ZrTi2Pt4Si4 (Imm2)

This crystal was built from Zr3Pt4Si4 (Immm) by replacing 66.7% of the Zr by Ti in an ordered pattern.

Method
The DFT code relaxed the cell in r2SCAN, with the DFT code's soft PAW datasets, plane waves to 500 eV, Gaussian smearing of 0.1 eV. A copy was also relaxed with the hybrid HSE06 and PBEsol.

Computing times, on virtual CPUs of a shared AMD EPYC server
Method | k-points | One run
r2SCAN | 7×7×7 | 2.1 min on 1 CPU
PBEsol | 7×7×7 | 86 s on 1 CPU
HSE06 | 7×7×7 | 92 s on 8 CPUs
HISS | 7×7×7 | 1.9 min on 8 CPUs
One run is the wall time to compute the 11-atom cell from scratch, at fixed geometry with those k-points, plus any analysis of its bands, orbitals and charges, which differs between methods.

HSE06 tends to make a metal's bands too wide and its moments too large, so a GGA is often nearer to measurement. The density of states is a broadened average over interpolated bands, and can be 20% or more from the value at the Fermi level itself.

Structure
The crystal is orthorhombic (Imm2). Its primitive cell in extended XYZ format, in Å:
11
Lattice="-3.9648 0 0 0 6.7751 0 1.9824 -3.3876 -6.3882" pbc="T T T"
Si -1.982 4.627 -0.026
Si -1.982 2.148 -0.026
Si -1.982 3.388 -3.671
Si 0 0 -2.658
Ti -1.982 3.388 -6.38
Ti 0 3.388 -1.518
Zr -1.982 0 -4.879
Pt -1.982 5.362 -2.21
Pt 0 -1.998 -4.182
Pt -1.982 1.413 -2.21
Pt 0 1.998 -4.182

Properties
Formation energy (eV/atom): r2SCAN gives −0.940, HSE06 gives −1.031, PBEsol gives −0.938
Volume per atom (Å³): r2SCAN gives 15.60, HSE06 gives 15.46, PBEsol gives 15.39
Bulk modulus (GPa): r2SCAN gives 197, PBEsol gives 200
Density of states within 0.4 eV of E_F (states/eV per atom): r2SCAN gives 0.40, HSE06 gives 0.21, PBEsol gives 0.47
Shear modulus (GPa): r2SCAN gives 87, PBEsol gives 85

It has no band gap in r2SCAN, and the states at the Fermi level are mainly Ti d and Pt d. It has none in HSE06 or HISS either.

Stability
At 0 K, PBEsol finds no imaginary vibration at the zone centre. Its r2SCAN energy of mixing from Zr3Pt4Si4 and Ti3Pt4Si4 in the Immm structure is +28 meV/atom.